Relaxed structures: PdAu

The Pd and Au atoms of PdAu were arranged in different patterns on the sites that they share. All patterns used one cell of 8 atoms, and the atoms and the lattice relaxed.

PdAu (Imma), relaxed in PBEsol (GPAW):
{"group": "Imma", "cell": {"a": 5.659, "b": 7.967, "c": 5.642}, "sites": [["Au", "4b", 0, 0, 0.5], ["Au", "4c", 0.25, 0.25, 0.25], ["Pd", "4a", 0, 0, 0], ["Pd", "4d", 0.25, 0.25, 0.75]]}

PdAu (Fd-3m), relaxed in PBEsol (GPAW):
{"group": "Fd-3m", "origin": 2, "cell": {"a": 7.987}, "sites": [["Au", "16d", 0, 0, 0.5], ["Pd", "16c", 0, 0, 0]]}
